As2Sb2SeSTe4 (P2/m)

This crystal was built from BiSbSeTe2 (P2/m; itself made from Sb2SeTe2 by substitution) by replacing 50% of the Se by S in an ordered pattern, then replacing Bi by As.

r2SCAN+D3(BJ): meta-GGA DFT (our DFT code), gave the structure
HSE06+D3(BJ): hybrid DFT (our DFT code), relaxed for itself
rVV10: plane-wave DFT (our DFT code), relaxed for itself

Computing times, on virtual CPUs of a shared AMD EPYC server
Method | k-points | One run
r2SCAN+D3(BJ) (our DFT code) | 4×7×3 | 60 s on 1 CPU
rVV10 (our DFT code) | 4×7×3 | 51 s on 1 CPU
r2SCAN+D4 (VASP) | 4×7×3 | not given
MGGAC (VASP) | 4×7×3 | not given
SCAN0 (VASP) | 3×4×2 | not given
HSE06+D3(BJ) (our DFT code) | 4×7×3 | 51 s on 4 CPUs
One run is the wall time to compute the 10-atom cell from scratch, at fixed geometry with those k-points, plus any analysis of its bands, orbitals and charges, which differs between methods.

Spin-orbit coupling is left out of the properties listed below, though the crystal holds Sb and Te. The formation energy's elemental references include the S8 molecule. HSE06+D3(BJ) (our DFT code): In tests on layered crystals, this functional made a layer's own lattice about 1% too small, and put the layers about 3% too close.

The crystal is monoclinic (P2/m). Its primitive cell in extended XYZ format, in Å:
10
Lattice="7.0583 0 0.015 0 4.0451 0 -2.3332 0 9.9204" pbc="T T T"
S 2.363 0 4.968
Se -1.167 2.023 4.96
Sb 3.494 2.023 3.378
Sb 1.231 2.023 6.558
Te -0.051 0 8.336
Te 4.776 0 1.6
Te 3.65 2.023 8.319
Te 1.075 2.023 1.616
As -0.065 0 3.176
As 4.79 0 6.76

Property | r2SCAN+D3(BJ) | HSE06+D3(BJ) | rVV10
Band gap (eV) | 0.16 | 0.04 | 0.00
Formation energy (eV/atom) | −0.115 | −0.118 | −0.125
Volume per atom (Å³) | 28.34 | 26.28 | 29.58
Bulk modulus (GPa) | n/a | 46 | 36

The r2SCAN+D3(BJ) gap is so narrow that the bands may be crossed or inverted. SCAN0 typically makes a semiconductor's gap 0.7 eV too wide. The hybrid SCAN0 in the program VASP disagrees on the band gap, giving 0.83 eV. MGGAC in the program VASP disagrees on the band gap, giving 0.45 eV.

At 0 K, r2SCAN+D3(BJ) finds no imaginary vibration at the zone centre.